Crystal record: TaW2MoN4 (Amm2)

The starting structure is that of WN (P-6m2), with 1/4 of the W replaced by Mo and 1/4 of the W replaced by Ta in one ordered arrangement.

The geometry is from r2SCAN (VASP, 520 eV cutoff) under symmetry constraints. Values from PBEsol (Quantum ESPRESSO) and the machine-learned potential PET-OMat-S follow a separate relaxation.

Computing times, on virtual CPUs of a shared server
Method | k-points | One run
r2SCAN (VASP) | 14×8×8 | not given
r2SCAN (GPAW) | 14×8×8 | 7.1 min on 8 CPUs
PBEsol (Quantum ESPRESSO) | 14×8×8 | not given
SCAN (GPAW) | 14×8×8 | 7.9 min on 8 CPUs
PET-OMat-S | n/a | under 1 s on 1 CPU
One run is the wall time to compute the 8-atom cell from scratch, at fixed geometry with those k-points, plus any analysis of its bands, orbitals and charges, which differs between methods.

The density of states is a broadened average over interpolated bands, and can be 20% or more from the value at the Fermi level itself.

Method | Formation energy (eV/atom) | Bulk modulus (GPa) | Density of states within 0.4 eV of E_F (states/eV per atom)
r2SCAN | −0.548 | n/a | 0.41
PBEsol | −0.641 | n/a | 0.42
PET-OMat-S | −0.528 | 360 | n/a

At 0 K, PET-OMat-S finds no imaginary vibration in a supercell of 16 atoms.

{"space_group": "Amm2 (No. 38)", "abc_angstrom": [2.879, 5.764, 9.995], "angles": [90, 90, 90], "sites": [["N", "4d", 0, 0.2485, 0.0858], ["N", "2a", 0, 0, 0.3309], ["N", "2a", 0, 0, 0.8326], ["Mo", "2b", 0.5, 0, 0.496], ["Ta", "2b", 0.5, 0, 0.001], ["W", "4e", 0.5, 0.2438, 0.2506]]}